Relaxed structures: CdZnTe2

In CdZnTe2, a fraction x of the Te atoms was replaced by Se. Every composition used one cell of 8 atoms with 4 of these sites, and the atoms and the lattice relaxed.

CdZnTe2 (P-4m2), relaxed in revPBE (GPAW):
{"group": "P-4m2", "cell": {"a": 4.545, "c": 6.49}, "sites": [["Cd", "1a", 0, 0, 0], ["Te", "2g", 0, 0.5, 0.7308], ["Zn", "1c", 0.5, 0.5, 0.5]]}

CdZnTeSe (Pmm2), relaxed in revPBE (GPAW):
{"group": "Pmm2", "cell": {"a": 4.376, "b": 4.419, "c": 6.267}, "sites": [["Cd", "1a", 0, 0, 0.0178], ["Se", "1b", 0, 0.5, 0.2693], ["Te", "1c", 0.5, 0, 0.728], ["Zn", "1d", 0.5, 0.5, 0.4849]]}

CdZnSe2 (P-4m2), relaxed in revPBE (GPAW):
{"group": "P-4m2", "cell": {"a": 4.236, "c": 6.065}, "sites": [["Cd", "1a", 0, 0, 0], ["Se", "2g", 0, 0.5, 0.7277], ["Zn", "1c", 0.5, 0.5, 0.5]]}
